Computed properties of W2Nb2S4Te3Se (Pm)

This crystal was modelled from WSnS2Se2 (R3m; itself made from WS2 by substitution) by replacing Sn by Nb, then replacing 75% of the Se by Te in an ordered pattern.

Method
Our DFT code relaxed the cell in r2SCAN+rVV10, with our DFT code's soft PAW datasets, plane waves to 500 eV, Gaussian smearing of 0.1 eV. That geometry also served for the hybrid HSE06 (our DFT code). A copy was also relaxed with rVV10 (our DFT code).

Computing times, on virtual CPUs of a shared AMD EPYC server
Method | k-points | One run
r2SCAN+rVV10 (our DFT code) | 9×5×3 | 1.8 min on 2 CPUs
rVV10 (our DFT code) | 9×5×3 | 93 s on 1 CPU
LAK (VASP) | 9×5×3 | not given
OFR2 (VASP) | 9×5×3 | not given
HSE06 (our DFT code) | 9×5×3 | 80 s on 8 CPUs
One run is the wall time to compute the 12-atom cell from scratch, at fixed geometry with those k-points, plus any analysis of its bands, orbitals and charges, which differs between methods.

The formation energy's elemental references include the S8 molecule. HSE06 tends to make a metal's bands too wide and its moments too large, so a GGA is often nearer to measurement. The density of states is a broadened average over interpolated bands, and can be 20% or more from the value at the Fermi level itself.

Properties
Property | r2SCAN+rVV10 | HSE06 | rVV10
Formation energy (eV/atom) | −0.732 | n/a | −0.612
Volume per atom (Å³) | 21.97 | n/a | 22.61
Bulk modulus (GPa) | n/a | n/a | 46
Density of states within 0.4 eV of E_F (states/eV per atom) | 0.39 | 0.30 | 0.45
Shear modulus (GPa) | n/a | n/a | 25

It has no band gap in r2SCAN+rVV10. It has none in HSE06 either.

Stability
At 0 K, r2SCAN+rVV10 finds no imaginary vibration at the zone centre.

Structure
The crystal is monoclinic (Pm). Its primitive cell in POSCAR format:
W2Nb2S4Te3Se
1.0
-1.7038 -2.9511 0
-5.1105 2.9505 0.0019
1.7071 -0.9856 -13.1106
S Te Se Nb W
4 3 1 2 2
Direct
0 0.7082 0.1421
0.5 0.2162 0.1342
0 0.1206 0.3645
0.5 0.6207 0.3645
0.5 0.1277 0.8791
0 0.2062 0.6175
0.5 0.7046 0.6178
0 0.6323 0.8921
0 0.9966 0.0273
0.5 0.5227 0.0245
0.5 0.9906 0.4745
0 0.4909 0.474